Relaxed structures: K7TaAs4

One point defect at a time was put into K7TaAs4: K vacancy (9-fold site); K vacancy (16-fold site); Kr interstitial. The perfect cell has 24 atoms. Its lattice was held, and the atoms relaxed.

K7TaAs4 (Pmn21), relaxed in r2SCAN:
{"group": "Pmn2_1", "cell": {"a": 10.231, "b": 9.154, "c": 8.319}, "sites": [["As", "2a", 0, 0.4123, 0.7895], ["As", "2a", 0, 0.685, 0.1665], ["As", "4b", 0.2029, 0.8081, 0.7727], ["K", "2a", 0, 0.0392, 0.995], ["K", "2a", 0, 0.3411, 0.2031], ["K", "2a", 0, 0.9019, 0.4745], ["K", "4b", 0.2099, 0.534, 0.4934], ["K", "4b", 0.2158, 0.1665, 0.6594], ["Ta", "2a", 0, 0.676, 0.8683]]}

K7TaAs4 (Pmn21), relaxed in PBEsol:
{"group": "Pmn2_1", "cell": {"a": 10.16, "b": 9.088, "c": 8.248}, "sites": [["As", "2a", 0, 0.4099, 0.789], ["As", "2a", 0, 0.6832, 0.1674], ["As", "4b", 0.2036, 0.8081, 0.7724], ["K", "2a", 0, 0.0369, 0.9926], ["K", "2a", 0, 0.3397, 0.2053], ["K", "2a", 0, 0.8984, 0.475], ["K", "4b", 0.2108, 0.5341, 0.4939], ["K", "4b", 0.2167, 0.1662, 0.6593], ["Ta", "2a", 0, 0.6749, 0.8675]]}

K7TaAs4 (Pmn21), relaxed in r2SCAN+rVV10:
{"group": "Pmn2_1", "cell": {"a": 10.125, "b": 9.108, "c": 8.221}, "sites": [["As", "2a", 0, 0.4133, 0.7883], ["As", "2a", 0, 0.6857, 0.1684], ["As", "4b", 0.2049, 0.8106, 0.7714], ["K", "2a", 0, 0.0417, 0.9991], ["K", "2a", 0, 0.3424, 0.2044], ["K", "2a", 0, 0.9105, 0.4719], ["K", "4b", 0.2089, 0.5351, 0.4914], ["K", "4b", 0.2147, 0.1668, 0.6614], ["Ta", "2a", 0, 0.678, 0.8674]]}

A neutral K vacancy (9-fold site) in K7TaAs4 (Pmn21), 24-atom cell, spin-polarized, relaxed in r2SCAN:
23
Lattice="0 0 -8.3187 0 -9.1545 0 -10.2311 0 0" pbc="T T T"
K -7.272 -4.228 -8.288
K -2.959 -4.228 -8.288
K -5.116 -0.828 -8.151
Ta 0 -6.149 -7.147
As -8.141 -7.257 -6.31
As -2.09 -7.257 -6.31
As 0 -3.81 -6.336
K -5.116 -5.909 -5.777
As -5.116 -2.757 -5.575
K -8.089 -1.386 -5.578
K -2.142 -1.386 -5.578
K -5.116 -8.686 -4.064
K -8.17 -4.733 -3.871
K -2.061 -4.733 -3.871
K 0 -8.12 -3.797
Ta -5.116 -2.908 -3.094
As -5.116 -5.33 -2.392
As -7.169 -1.697 -2.309
As -3.062 -1.697 -2.309
As 0 -5.908 -1.293
K -7.49 -7.658 -1.226
K -2.742 -7.658 -1.226
K 0 -2.42 -1.119

A neutral K vacancy (9-fold site) in K7TaAs4 (Pmn21), 24-atom cell, spin-polarized, relaxed in PBEsol:
23
Lattice="0 0 -8.2477 0 -9.088 0 -10.1595 0 0" pbc="T T T"
K -7.231 -4.206 -8.216
K -2.928 -4.206 -8.216
K -5.08 -0.856 -8.085
Ta 0 -6.098 -7.078
As -8.073 -7.206 -6.253
As -2.086 -7.206 -6.253
As 0 -3.758 -6.288
K -5.08 -5.875 -5.74
As -5.08 -2.747 -5.529
K -8.033 -1.37 -5.533
K -2.127 -1.37 -5.533
K -5.08 -8.643 -4.011
K -8.107 -4.688 -3.85
K -2.053 -4.688 -3.85
K 0 -8.009 -3.783
Ta -5.08 -2.9 -3.057
As -5.08 -5.315 -2.366
As -7.129 -1.69 -2.285
As -3.031 -1.69 -2.285
As 0 -5.843 -1.29
K -7.455 -7.613 -1.207
K -2.705 -7.613 -1.207
K 0 -2.377 -1.101

A neutral K vacancy (9-fold site) in K7TaAs4 (Pmn21), 24-atom cell, spin-polarized, relaxed in r2SCAN+rVV10:
23
Lattice="0 0 -8.2209 0 -9.1081 0 -10.1248 0 0" pbc="T T T"
K -7.191 -4.191 -8.171
K -2.934 -4.191 -8.171
K -5.062 -0.748 -8.042
Ta 0 -6.143 -7.05
As 0 -3.802 -6.256
As -8.035 -7.25 -6.22
As -2.09 -7.25 -6.22
K -5.062 -5.875 -5.732
As -5.062 -2.748 -5.532
K -8.017 -1.387 -5.533
K -2.108 -1.387 -5.533
K -5.062 -8.625 -4.06
K -8.089 -4.716 -3.819
K -2.036 -4.716 -3.819
K 0 -8.166 -3.712
Ta -5.062 -2.882 -3.056
As -5.062 -5.301 -2.351
As -7.113 -1.669 -2.281
As -3.012 -1.669 -2.281
As 0 -5.88 -1.285
K -7.392 -7.604 -1.232
K -2.733 -7.604 -1.232
K 0 -2.4 -1.094

A neutral K vacancy (16-fold site) in K7TaAs4 (Pmn21), 24-atom cell, spin-polarized, relaxed in r2SCAN:
23
Lattice="0 0 -8.3187 0 -9.1545 0 -10.2311 0 0" pbc="T T T"
K -10.103 -0.518 -8.299
K -7.048 -4.472 -8.106
K -2.925 -4.472 -8.106
K -4.987 -1.083 -8.032
Ta -10.102 -6.296 -7.33
As -10.102 -3.874 -6.628
As -8.048 -7.507 -6.545
As -1.925 -7.507 -6.545
As -4.987 -3.296 -5.529
K -7.73 -1.548 -5.462
K -2.244 -1.547 -5.462
K -4.988 -6.784 -5.354
K -7.947 -4.978 -4.205
K -2.027 -4.978 -4.205
K -10.102 -8.376 -4.07
Ta -4.987 -3.056 -3.064
As -4.987 -5.396 -2.254
As -7.077 -1.948 -2.226
As -2.897 -1.948 -2.226
K -10.102 -3.296 -1.694
K -7.13 -7.819 -1.494
K -2.844 -7.819 -1.494
As -10.102 -6.447 -1.493

A neutral K vacancy (16-fold site) in K7TaAs4 (Pmn21), 24-atom cell, spin-polarized, relaxed in PBEsol:
23
Lattice="0 0 -8.2477 0 -9.088 0 -10.1595 0 0" pbc="T T T"
K -10.031 -0.494 -8.212
K -7.005 -4.449 -8.051
K -2.899 -4.449 -8.051
K -4.952 -1.129 -7.983
Ta -10.032 -6.238 -7.256
As -10.032 -3.823 -6.566
As -7.984 -7.448 -6.484
As -1.921 -7.448 -6.485
As -4.952 -3.293 -5.49
K -7.657 -1.525 -5.407
K -2.247 -1.525 -5.407
K -4.952 -6.763 -5.298
K -7.881 -4.931 -4.168
K -2.023 -4.931 -4.168
K -10.032 -8.281 -4.036
Ta -4.952 -3.04 -3.031
As -4.952 -5.38 -2.24
As -7.038 -1.932 -2.205
As -2.866 -1.932 -2.205
K -10.032 -3.263 -1.692
K -7.079 -7.768 -1.485
K -2.825 -7.768 -1.484
As -10.032 -6.391 -1.48

A neutral K vacancy (16-fold site) in K7TaAs4 (Pmn21), 24-atom cell, spin-polarized, relaxed in r2SCAN+rVV10:
23
Lattice="0 0 -8.2209 0 -9.1081 0 -10.1248 0 0" pbc="T T T"
K -6.971 -4.442 -8.007
K -2.899 -4.441 -8.007
K -4.935 -0.994 -7.898
Ta -9.998 -6.276 -7.242
As -7.948 -7.489 -6.466
As -1.922 -7.489 -6.467
As -9.998 -3.856 -6.539
As -4.935 -3.279 -5.472
K -7.669 -1.555 -5.419
K -2.202 -1.555 -5.419
K -4.936 -6.757 -5.28
K -7.868 -4.967 -4.135
K -2.001 -4.967 -4.135
K -9.998 -8.409 -4.007
Ta -4.935 -3.016 -3.016
As -4.935 -5.357 -2.221
As -7.025 -1.909 -2.185
As -2.845 -1.909 -2.185
K -9.997 -3.283 -1.693
K -7.043 -7.771 -1.498
K -2.828 -7.772 -1.498
As -9.998 -6.411 -1.497
K -9.998 -0.531 -0.025

A neutral Kr interstitial in K7TaAs4 (Pmn21), 24-atom cell, relaxed in r2SCAN:
25
Lattice="0 0 -8.3187 0 -9.1545 0 -10.2311 0 0" pbc="T T T"
K 0 -0.198 -8.187
Kr -5.116 -8.364 -7.658
Ta 0 -6.016 -7.168
As 0 -3.571 -6.59
As -8.213 -7.199 -6.329
As -2.018 -7.199 -6.329
K -5.116 -5.942 -5.649
As -5.116 -2.893 -5.568
K -7.956 -1.382 -5.611
K -2.275 -1.382 -5.611
K -5.116 -8.744 -4.086
K -8.144 -4.733 -4.083
K -2.087 -4.733 -4.083
K 0 -8.22 -3.915
Ta -5.116 -2.902 -3.144
As -7.232 -1.69 -2.419
As -2.999 -1.69 -2.419
As -5.116 -5.259 -2.329
K 0 -2.959 -1.715
K -7.392 -7.613 -1.38
K -2.839 -7.613 -1.38
As 0 -6.153 -1.362
K -5.116 -2.072 -0.095
K -7.435 -4.37 -0.017
K -2.796 -4.37 -0.017

A neutral Kr interstitial in K7TaAs4 (Pmn21), 24-atom cell, relaxed in PBEsol:
25
Lattice="0 0 -8.2477 0 -9.088 0 -10.1595 0 0" pbc="T T T"
K 0 -0.184 -8.096
Kr -5.08 -8.206 -7.64
Ta 0 -5.974 -7.105
As 0 -3.54 -6.531
As -8.143 -7.16 -6.276
As -2.017 -7.16 -6.276
K -5.08 -5.895 -5.574
K -7.895 -1.384 -5.557
K -2.264 -1.384 -5.557
As -5.08 -2.879 -5.528
K -5.08 -8.718 -4.041
K -8.086 -4.705 -4.049
K -2.074 -4.705 -4.049
K 0 -8.137 -3.893
Ta -5.08 -2.9 -3.104
As -7.191 -1.694 -2.391
As -2.968 -1.694 -2.391
As -5.08 -5.253 -2.305
K 0 -2.935 -1.693
K -7.367 -7.568 -1.398
K -2.793 -7.568 -1.398
As 0 -6.101 -1.362
K -5.08 -1.974 -0.083
K -7.37 -4.348 -0.009
K -2.79 -4.348 -0.009

A neutral Kr interstitial in K7TaAs4 (Pmn21), 24-atom cell, relaxed in r2SCAN+rVV10:
25
Lattice="0 0 -8.2209 0 -9.1081 0 -10.1248 0 0" pbc="T T T"
K -7.349 -4.342 -8.212
K -2.776 -4.342 -8.212
K 0 -0.209 -8.127
Kr -5.062 -8.338 -7.572
Ta 0 -5.992 -7.07
As 0 -3.549 -6.498
As -8.112 -7.173 -6.233
As -2.012 -7.173 -6.233
K -5.062 -5.915 -5.589
K -7.872 -1.364 -5.576
K -2.253 -1.364 -5.576
As -5.062 -2.889 -5.516
K -5.062 -8.68 -4.067
K -8.069 -4.71 -4.013
K -2.056 -4.71 -4.013
K 0 -8.253 -3.848
Ta -5.062 -2.87 -3.103
As -7.18 -1.656 -2.391
As -2.945 -1.656 -2.391
As -5.062 -5.22 -2.283
K 0 -2.951 -1.702
K -7.304 -7.563 -1.377
K -2.821 -7.563 -1.377
As 0 -6.122 -1.357
K -5.062 -2.067 -0.105
